Computed properties of GePb5C2 (R3m)

This crystal was modelled from GeSi5C2 (R3m; itself made from Si by substitution) by replacing Si by Pb.

The geometry is from PBEsol (VASP, 520 eV cutoff) under symmetry constraints. Values from the machine-learned potential PET-MAD-S 1.6 follow a separate relaxation.

Computing times, on virtual CPUs of a shared server
Method | k-points | One run
PBEsol (VASP) | 11×11×11 | 2.7 min on 8 CPUs
LAK (VASP) | 11×11×11 | 35 min on 8 CPUs
PET-MAD-S 1.6 | n/a | under 1 s on 1 CPU
One run is the wall time to compute the 8-atom cell from scratch, at fixed geometry with those k-points, plus any analysis of its bands, orbitals and charges, which differs between methods.

The cell's proportions changed by 25% as it relaxed. A machine-learned potential finds that this structure, once disturbed, distorts and gains at least 32 meV per atom. The density of states is a broadened average over interpolated bands, and can be 20% or more from the value at the Fermi level itself. The formation energy's elemental references include diamond-cubic C.

Property | PBEsol | PET-MAD-S 1.6
Formation energy (eV/atom) | 0.812 | 0.795
Volume per atom (Å³) | 24.79 | 25.86
Bulk modulus (GPa) | n/a | 39
Density of states at E_F (states/eV per atom) | 0.33 | n/a

It has no band gap in PBEsol.

At 0 K, PET-MAD-S 1.6 finds it unstable, with imaginary vibration in a supercell of 32 atoms (down to 36i cm⁻¹). In PBEsol it is unstable against its elements.

The crystal is trigonal (R3m). Its primitive cell in JSON:
{"lattice_angstrom": [[1.8368, -3.1815, 0.0], [1.8368, 3.1815, 0.0], [-1.8368, 1.0605, 16.9651]], "species": ["C", "C", "Pb", "Pb", "Pb", "Pb", "Pb", "Ge"], "fractional": [[0.3409, 0.1705, 0.5114], [0.8841, 0.4421, 0.3262], [0.8307, 0.9153, 0.746], [0.2717, 0.6359, 0.9076], [0.7084, 0.8542, 0.5626], [0.2526, 0.1263, 0.3789], [0.402, 0.701, 0.1029], [0.8096, 0.4048, 0.2144]]}